Relaxed structures: In2AlP2Sb

One point defect at a time was put into In2AlP2Sb: Sb-on-P antisite (site 4 of 4); In vacancy (site 1 of 4). The perfect cell has 36 atoms. Its lattice was held, and the atoms relaxed.

In2AlP2Sb (P3m1), relaxed in PBEsol (VASP):
{"group": "P3m1", "cell": {"a": 4.213, "c": 20.698}, "sites": [["Al", "1a", 0, 0, 0.5067], ["Al", "1b", "1/3", "2/3", 0.1706], ["In", "1a", 0, 0, 0.0176], ["In", "1b", "1/3", "2/3", 0.6603], ["In", "1c", "2/3", "1/3", 0.3243], ["In", "1c", "2/3", "1/3", 0.823], ["P", "1a", 0, 0, 0.1404], ["P", "1a", 0, 0, 0.6207], ["P", "1b", "1/3", "2/3", 0.2845], ["P", "1b", "1/3", "2/3", 0.7835], ["Sb", "1c", "2/3", "1/3", 0.4599], ["Sb", "1c", "2/3", "1/3", 0.9586]]}

A neutral Sb-on-P antisite (site 4 of 4) in In2AlP2Sb (P3m1), 36-atom cell, relaxed in PBEsol (VASP):
{"group": "P31m", "cell": {"a": 7.296, "c": 20.698}, "sites": [["Al", "1a", 0, 0, 0.1714], ["Al", "2b", "1/3", "2/3", 0.1712], ["Al", "3c", 0, 0.6638, 0.5044], ["In", "1a", 0, 0, 0.6518], ["In", "2b", "1/3", "2/3", 0.6587], ["In", "3c", 0, 0.3331, 0.3236], ["In", "3c", 0, 0.3587, 0.827], ["In", "3c", 0, 0.6667, 0.0197], ["P", "1a", 0, 0, 0.2847], ["P", "2b", "1/3", "2/3", 0.2847], ["P", "2b", "1/3", "2/3", 0.7823], ["P", "3c", 0, 0.6634, 0.618], ["P", "3c", 0, 0.6675, 0.142], ["Sb", "1a", 0, 0, 0.7848], ["Sb", "3c", 0, 0.3313, 0.4585], ["Sb", "3c", 0, 0.335, 0.9613]]}

A neutral In vacancy (site 1 of 4) in In2AlP2Sb (P3m1), 36-atom cell, spin-polarized, relaxed in PBEsol (VASP):
{"group": "P31m", "cell": {"a": 7.296, "c": 20.698}, "sites": [["Al", "1a", 0, 0, 0.5092], ["Al", "2b", "1/3", "2/3", 0.5078], ["Al", "3c", 0, 0.3243, 0.1646], ["In", "2b", "1/3", "2/3", 0.0121], ["In", "3c", 0, 0.3352, 0.6642], ["In", "3c", 0, 0.6675, 0.3202], ["In", "3c", 0, 0.6702, 0.8298], ["P", "1a", 0, 0, 0.1305], ["P", "1a", 0, 0, 0.6238], ["P", "2b", "1/3", "2/3", 0.1365], ["P", "2b", "1/3", "2/3", 0.622], ["P", "3c", 0, 0.3336, 0.2805], ["P", "3c", 0, 0.3365, 0.7875], ["Sb", "3c", 0, 0.6675, 0.4581], ["Sb", "3c", 0, 0.7437, 0.9658]]}
